Monoclinic Ti3Cu7 from first principles

This crystal was built from Ti3Al7 (C2/m) by replacing Al by Cu.

How was it computed?
Structure relaxed by PBEsol in the program VASP. Also run on that structure: r2SCAN (GPAW). Relaxed separately: the machine-learned potential MACE-MPA-0.

Computing times, on virtual CPUs of a shared Intel Xeon server
Method | k-points | One run
PBEsol (VASP) | 9×6×9 | not given
r2SCAN (GPAW) | 9×6×9 | 16 min on 8 CPUs
MACE-MPA-0 | n/a | under 1 s on 1 CPU
One run is the wall time to compute the 10-atom cell from scratch, at fixed geometry with those k-points, plus any analysis of its bands, orbitals and charges, which differs between methods.

The cell's proportions changed by 51% as it relaxed. The density of states is a broadened average over interpolated bands, and can be 20% or more from the value at the Fermi level itself.

Where are the atoms?
data_Ti3Cu7
_symmetry_space_group_name_H-M 'C2/m'
_symmetry_Int_Tables_number 12
_cell_length_a 12.322
_cell_length_b 4.214
_cell_length_c 5.155
_cell_angle_alpha 90
_cell_angle_beta 104.92
_cell_angle_gamma 90
loop_
_atom_site_label
_atom_site_fract_x
_atom_site_fract_y
_atom_site_fract_z
Cu1 0 0 0.5
Cu2 0.1963 0 0.2791
Cu3 0.3995 0 0.1108
Cu4 0.5999 0 0.3997
Ti1 0 0 0
Ti2 0.2059 0 0.7772

What does the calculation predict?
Property | Method and value
Formation energy (eV/atom) | PBEsol gives 0.005, MACE-MPA-0 gives 0.000
Volume per atom (Å³) | PBEsol gives 12.93, MACE-MPA-0 gives 13.66
Density of states at E_F (states/eV per atom) | PBEsol gives 0.98, r2SCAN gives 0.86

It has no band gap in PBEsol, and the states at the Fermi level are mainly Ti d and Cu d.

What is known of its stability?
At 0 K, MACE-MPA-0 finds almost no stiffness against one strain.